Computed properties of CuInSiGeO6 (R3)

This crystal was modelled from CuInGe2O6 (R3; itself made from ZnSnO3 by substitution) by replacing 50% of the Ge by Si in an ordered pattern.

Structure relaxed by r2SCAN in our DFT code. Also run on that structure: RPA@r2SCAN (VASP). Relaxed separately: PBEsol (our DFT code) and the machine-learned potential SevenNet-0.

Computing times, on virtual CPUs of a shared Intel Xeon server
Method | k-points | One run
r2SCAN (our DFT code) | 7×7×7 | 3.2 min on 1 CPU
PBEsol (our DFT code) | 7×7×7 | 1.8 min on 1 CPU
r2SCAN+rVV10 (our DFT code) | 7×7×7 | 2 min on 1 CPU
HSE06 (our DFT code) | 7×7×7 | 3.1 min on 4 CPUs
HISS (our DFT code) | 7×7×7 | 3.4 min on 4 CPUs
RPA@r2SCAN (VASP) | n/a | not given
SevenNet-0 | n/a | under 1 s on 1 CPU
One run is the wall time to compute the 10-atom cell from scratch, at fixed geometry with those k-points, plus any analysis of its bands, orbitals and charges, which differs between methods. The RPA's time for a cell covers about twenty starts of its program, on the primitive cell and several k-meshes, which count as one run.

The RPA's numerical error is about 5 meV per atom in a crystal with a clear gap and 15 in one without, or at times three times that, so it doesn't resolve smaller differences. The density of states is a broadened average over interpolated bands, and can be 20% or more from the value at the Fermi level itself.

The crystal is trigonal (R3). Its primitive cell in extended XYZ format, in Å:
10
Lattice="2.5308 1.4612 4.2368 -2.5308 1.4612 4.2368 0 -2.9223 4.2368" pbc="T T T"
O 1.571 -0.356 7.367
O -0.477 1.539 7.367
O -1.094 -1.182 7.367
O -1.54 0.333 5.217
O 1.059 1.167 5.217
O 0.482 -1.5 5.217
Cu 0 0 3.231
Si 0 0 12.71
Ge 0 0 6.392
In 0 0 9.789

At 0 K, r2SCAN finds no imaginary vibration at the zone centre. Its r2SCAN energy of mixing from CuInGe2O6 and CuInSi2O6 in the R3 structure is +6 meV/atom. In RPA@r2SCAN (VASP), at the r2SCAN geometry, this crystal's energy of mixing from CuInGe2O6 and CuInSi2O6 in the R3 structure is 4.2 meV/atom.

Property | r2SCAN | PBEsol | RPA@r2SCAN | SevenNet-0
Formation energy (eV/atom) | −1.698 | −1.597 | −1.759 | −1.516
Volume per atom (Å³) | 9.40 | 9.49 | n/a | 9.95
Bulk modulus (GPa) | n/a | 187 | n/a | 148
Density of states within 0.4 eV of E_F (states/eV per atom) | 0.59 | 0.64 | n/a | n/a
Shear modulus (GPa) | n/a | 102 | n/a | 81
Debye temperature from elasticity (K) | n/a | 617 | n/a | 553

It has no band gap in r2SCAN, and the states at the Fermi level are mainly Cu d.